Relaxed structures: Ta4InTe4Se4

Films of Ta4InTe4Se4 with (001) faces were cut to different thicknesses. Each has the bulk's composition, and bare surfaces. The in-plane lattice was held at the bulk's, and all atoms relaxed.

Ta4InTe4Se4 (F-43m), relaxed in PBE:
{"group": "F-43m", "cell": {"a": 11.176}, "sites": [["In", "4a", 0, 0, 0], ["Se", "16e", 0.1282, 0.1282, 0.3718], ["Ta", "16e", 0.0969, 0.0969, 0.5969], ["Te", "16e", 0.1411, 0.1411, 0.8589]]}

The (001) surface of Ta4InTe4Se4 (F-43m), 5.6 Å film, relaxed in PBE:
13
Lattice="7.9026 0 0 0 7.9026 0 0 0 16.1545" pbc="T T F"
Te 1.641 3.951 6.424
Te 6.262 3.951 6.424
Se 1.942 0 6.509
Se 5.961 0 6.509
Ta 0 1.603 7.154
Ta 0 6.3 7.154
In 3.951 3.951 8.077
Ta 1.603 0 9.001
Ta 6.3 0 9.001
Se 0 1.942 9.645
Se 0 5.961 9.645
Te 3.951 1.641 9.731
Te 3.951 6.262 9.731

The (001) surface of Ta4InTe4Se4 (F-43m), 5.6 Å film, relaxed in r2SCAN:
13
Lattice="7.863 0 0 0 7.863 0 0 0 16.1545" pbc="T T F"
Te 1.647 3.932 6.444
Te 6.216 3.932 6.444
Se 1.927 0 6.514
Se 5.936 0 6.514
Ta 0 1.595 7.163
Ta 0 6.268 7.163
In 3.932 3.932 8.077
Ta 1.595 0 8.991
Ta 6.268 0 8.991
Se 0 1.927 9.641
Se 0 5.936 9.641
Te 3.932 1.647 9.711
Te 3.932 6.216 9.711

The (001) surface of Ta4InTe4Se4 (F-43m), 11.2 Å film, relaxed in PBE:
26
Lattice="7.9026 0 0 0 7.9026 0 0 0 21.7426" pbc="T T F"
Te 1.623 3.951 6.339
Te 6.28 3.951 6.339
Se 1.886 0 6.707
Se 6.017 0 6.707
Ta 0 1.661 7.268
Ta 0 6.241 7.268
In 3.951 3.951 7.879
Ta 1.487 0 9.271
Ta 6.416 0 9.271
Te 3.951 1.735 9.591
Te 3.951 6.167 9.591
Se 0 2.069 9.709
Se 0 5.833 9.709
Se 1.882 3.951 12.034
Se 6.021 3.951 12.034
Te 2.216 0 12.151
Te 5.687 0 12.151
Ta 3.951 2.465 12.471
Ta 3.951 5.438 12.471
In 0 0 13.864
Ta 2.29 3.951 14.474
Ta 5.613 3.951 14.474
Se 3.951 2.066 15.036
Se 3.951 5.837 15.036
Te 0 2.329 15.403
Te 0 5.574 15.403

The (001) surface of Ta4InTe4Se4 (F-43m), 11.2 Å film, relaxed in r2SCAN:
26
Lattice="7.863 0 0 0 7.863 0 0 0 21.7426" pbc="T T F"
Te 1.632 3.932 6.366
Te 6.231 3.932 6.366
Se 1.867 0 6.72
Se 5.996 0 6.72
Ta 0 1.658 7.284
Ta 0 6.205 7.284
In 3.932 3.932 7.902
Ta 1.468 0 9.276
Ta 6.395 0 9.276
Te 3.932 1.74 9.588
Te 3.932 6.123 9.588
Se 0 2.063 9.707
Se 0 5.8 9.707
Se 1.868 3.932 12.036
Se 5.995 3.932 12.036
Te 2.192 0 12.155
Te 5.672 0 12.155
Ta 3.932 2.463 12.467
Ta 3.932 5.4 12.467
In 0 0 13.841
Ta 2.273 3.932 14.459
Ta 5.59 3.932 14.459
Se 3.932 2.064 15.023
Se 3.932 5.799 15.023
Te 0 2.299 15.376
Te 0 5.564 15.376

The (001) surface of Ta4InTe4Se4 (F-43m), 16.8 Å film, relaxed in PBE:
39
Lattice="7.9026 0 0 0 7.9026 0 0 0 27.3308" pbc="T T F"
Te 1.625 3.951 6.341
Te 6.277 3.951 6.341
Se 1.865 0 6.692
Se 6.038 0 6.692
Ta 0 1.676 7.285
Ta 0 6.227 7.285
In 3.951 3.951 7.877
Ta 1.471 0 9.254
Ta 6.431 0 9.254
Te 3.951 1.753 9.611
Te 3.951 6.15 9.611
Se 0 2.083 9.728
Se 0 5.819 9.728
Te 2.252 0 12.109
Te 5.651 0 12.109
Se 1.926 3.951 12.248
Se 5.977 3.951 12.248
Ta 3.951 2.424 12.561
Ta 3.951 5.479 12.561
In 0 0 13.665
Ta 2.424 3.951 14.77
Ta 5.479 3.951 14.77
Se 3.951 1.926 15.083
Se 3.951 5.977 15.083
Te 0 2.252 15.221
Te 0 5.651 15.221
Se 2.083 0 17.603
Se 5.819 0 17.603
Te 1.753 3.951 17.72
Te 6.15 3.951 17.72
Ta 0 1.471 18.076
Ta 0 6.431 18.076
In 3.951 3.951 19.453
Ta 1.676 0 20.045
Ta 6.227 0 20.045
Se 0 1.865 20.639
Se 0 6.038 20.639
Te 3.951 1.625 20.99
Te 3.951 6.277 20.99

The (001) surface of Ta4InTe4Se4 (F-43m), 16.8 Å film, relaxed in r2SCAN:
39
Lattice="7.863 0 0 0 7.863 0 0 0 27.3308" pbc="T T F"
Te 1.637 3.932 6.385
Te 6.226 3.932 6.385
Se 1.841 0 6.717
Se 6.022 0 6.717
Ta 0 1.675 7.322
Ta 0 6.188 7.322
In 3.932 3.932 7.918
Ta 1.445 0 9.271
Ta 6.418 0 9.271
Te 3.932 1.757 9.625
Te 3.932 6.107 9.625
Se 0 2.083 9.748
Se 0 5.78 9.748
Te 2.227 0 12.127
Te 5.636 0 12.127
Se 1.923 3.932 12.254
Se 5.94 3.932 12.254
Ta 3.932 2.407 12.569
Ta 3.932 5.456 12.569
In 0 0 13.665
Ta 2.407 3.932 14.762
Ta 5.456 3.932 14.762
Se 3.932 1.923 15.076
Se 3.932 5.94 15.076
Te 0 2.227 15.204
Te 0 5.636 15.204
Se 2.083 0 17.583
Se 5.78 0 17.583
Te 1.757 3.932 17.706
Te 6.107 3.932 17.706
Ta 0 1.445 18.059
Ta 0 6.418 18.059
In 3.932 3.932 19.412
Ta 1.675 0 20.009
Ta 6.188 0 20.009
Se 0 1.841 20.614
Se 0 6.022 20.614
Te 3.932 1.637 20.946
Te 3.932 6.226 20.946
